Relaxed structures: TaW3Mo2

A uniaxial stress strained TaW3Mo2 along [010]. Positive strain is tensile. Indices refer to the conventional cell of the ordered crystal (Cm). The atoms and the rest of the lattice relaxed, so that the only stress is the imposed one.

TaW3Mo2 (Cm), relaxed in LDA (SIESTA):
{"group": "Cm", "cell": {"a": 9.427, "b": 4.457, "c": 5.443, "beta": 125.18}, "sites": [["Mo", "2a", 0.0003, 0, 0.5007], ["Mo", "2a", 0.1652, 0.5, 0.8332], ["Ta", "2a", 0.4991, 0.5, 0.0002], ["W", "2a", 0.1687, 0.5, 0.3356], ["W", "2a", 0.3313, 0, 0.6631], ["W", "2a", 0.3353, 0, 0.1672]]}

TaW3Mo2 (Cm), -1% uniaxial strain along [010], relaxed in r2SCAN (VASP):
{"group": "Cm", "cell": {"a": 9.578, "b": 4.468, "c": 5.525, "beta": 125.21}, "sites": [["Mo", "2a", 0.0005, 0, 0.501], ["Mo", "2a", 0.1647, 0.5, 0.8331], ["Ta", "2a", 0.499, 0.5, 0.0004], ["W", "2a", 0.1694, 0.5, 0.3362], ["W", "2a", 0.3307, 0, 0.6621], ["W", "2a", 0.3358, 0, 0.1671]]}

TaW3Mo2 (Cm), -1% uniaxial strain along [010], relaxed in PBEsol (VASP):
{"group": "Cm", "cell": {"a": 9.515, "b": 4.441, "c": 5.492, "beta": 125.22}, "sites": [["Mo", "2a", 0.0005, 0, 0.5009], ["Mo", "2a", 0.165, 0.5, 0.833], ["Ta", "2a", 0.499, 0.5, 0.0002], ["W", "2a", 0.1691, 0.5, 0.3359], ["W", "2a", 0.331, 0, 0.6627], ["W", "2a", 0.3354, 0, 0.1673]]}

TaW3Mo2 (Cm), -1% uniaxial strain along [010], relaxed in LDA (SIESTA):
{"group": "Cm", "cell": {"a": 9.463, "b": 4.413, "c": 5.462, "beta": 125.25}, "sites": [["Mo", "2a", 0.0004, 0, 0.5007], ["Mo", "2a", 0.1653, 0.5, 0.8332], ["Ta", "2a", 0.4991, 0.5, 0.0002], ["W", "2a", 0.1687, 0.5, 0.3356], ["W", "2a", 0.3313, 0, 0.663], ["W", "2a", 0.3352, 0, 0.1672]]}

TaW3Mo2 (Cm), -2% uniaxial strain along [010], relaxed in r2SCAN (VASP):
{"group": "Cm", "cell": {"a": 9.604, "b": 4.423, "c": 5.545, "beta": 125.18}, "sites": [["Mo", "2a", 0.0005, 0, 0.5], ["Mo", "2a", 0.1648, 0.5, 0.4964], ["Ta", "2a", 0.499, 0.5, 0.9976], ["W", "2a", 0.1694, 0.5, 0.0025], ["W", "2a", 0.3307, 0, 0.9993], ["W", "2a", 0.3356, 0, 0.5042]]}

TaW3Mo2 (Cm), -2% uniaxial strain along [010], relaxed in PBEsol (VASP):
{"group": "Cm", "cell": {"a": 9.544, "b": 4.396, "c": 5.511, "beta": 125.21}, "sites": [["Mo", "2a", 0.0005, 0, 0.5], ["Mo", "2a", 0.1651, 0.5, 0.4971], ["Ta", "2a", 0.4991, 0.5, 0.9979], ["W", "2a", 0.1691, 0.5, 0.0022], ["W", "2a", 0.331, 0, 0.9994], ["W", "2a", 0.3353, 0, 0.5034]]}

TaW3Mo2 (Cm), -2% uniaxial strain along [010], relaxed in LDA (SIESTA):
{"group": "Cm", "cell": {"a": 9.487, "b": 4.368, "c": 5.481, "beta": 125.21}, "sites": [["Mo", "2a", 0.0004, 0, 0.5], ["Mo", "2a", 0.1654, 0.5, 0.4976], ["Ta", "2a", 0.4992, 0.5, 0.9982], ["W", "2a", 0.1687, 0.5, 0.0017], ["W", "2a", 0.3313, 0, 0.9995], ["W", "2a", 0.3351, 0, 0.503]]}

TaW3Mo2 (Cm), -3% uniaxial strain along [010], relaxed in r2SCAN (VASP):
{"group": "Cm", "cell": {"a": 9.631, "b": 4.378, "c": 5.566, "beta": 125.14}, "sites": [["Mo", "2a", 0.0005, 0, 0.5001], ["Mo", "2a", 0.1649, 0.5, 0.4966], ["Ta", "2a", 0.499, 0.5, 0.9977], ["W", "2a", 0.1695, 0.5, 0.0025], ["W", "2a", 0.3306, 0, 0.9993], ["W", "2a", 0.3355, 0, 0.5039]]}

TaW3Mo2 (Cm), -3% uniaxial strain along [010], relaxed in PBEsol (VASP):
{"group": "Cm", "cell": {"a": 9.572, "b": 4.351, "c": 5.53, "beta": 125.17}, "sites": [["Mo", "2a", 0.0005, 0, 0.5001], ["Mo", "2a", 0.1652, 0.5, 0.4973], ["Ta", "2a", 0.4991, 0.5, 0.998], ["W", "2a", 0.1691, 0.5, 0.0022], ["W", "2a", 0.3309, 0, 0.9993], ["W", "2a", 0.3352, 0, 0.5031]]}

TaW3Mo2 (Cm), -3% uniaxial strain along [010], relaxed in LDA (SIESTA):
{"group": "Cm", "cell": {"a": 9.515, "b": 4.323, "c": 5.5, "beta": 125.17}, "sites": [["Mo", "2a", 0.0004, 0, 0.5], ["Mo", "2a", 0.1655, 0.5, 0.4978], ["Ta", "2a", 0.4992, 0.5, 0.9983], ["W", "2a", 0.1687, 0.5, 0.0017], ["W", "2a", 0.3312, 0, 0.9995], ["W", "2a", 0.335, 0, 0.5027]]}

TaW3Mo2 (Cm), -3% uniaxial strain along [010], other dimensions held, relaxed in r2SCAN (VASP):
{"group": "Cm", "cell": {"a": 9.541, "b": 4.378, "c": 5.507, "beta": 125.12}, "sites": [["Mo", "2a", 0.0005, 0, 0.5011], ["Mo", "2a", 0.1649, 0.5, 0.833], ["Ta", "2a", 0.499, 0.5, 0.0003], ["W", "2a", 0.1694, 0.5, 0.3361], ["W", "2a", 0.3308, 0, 0.6623], ["W", "2a", 0.3355, 0, 0.1672]]}

TaW3Mo2 (Cm), -3% uniaxial strain along [010], other dimensions held, relaxed in PBEsol (VASP):
{"group": "Cm", "cell": {"a": 9.479, "b": 4.351, "c": 5.474, "beta": 125.14}, "sites": [["Mo", "2a", 0.0005, 0, 0.501], ["Mo", "2a", 0.1651, 0.5, 0.8328], ["Ta", "2a", 0.499, 0.5, 0.0002], ["W", "2a", 0.169, 0.5, 0.3358], ["W", "2a", 0.3311, 0, 0.6629], ["W", "2a", 0.3352, 0, 0.1673]]}

TaW3Mo2 (Cm), -3% uniaxial strain along [010], other dimensions held, relaxed in LDA (SIESTA):
{"group": "Cm", "cell": {"a": 9.427, "b": 4.323, "c": 5.443, "beta": 125.18}, "sites": [["Mo", "2a", 0.0004, 0, 0.5008], ["Mo", "2a", 0.1655, 0.5, 0.833], ["Ta", "2a", 0.4992, 0.5, 0.0002], ["W", "2a", 0.1687, 0.5, 0.3355], ["W", "2a", 0.3314, 0, 0.6632], ["W", "2a", 0.3349, 0, 0.1673]]}
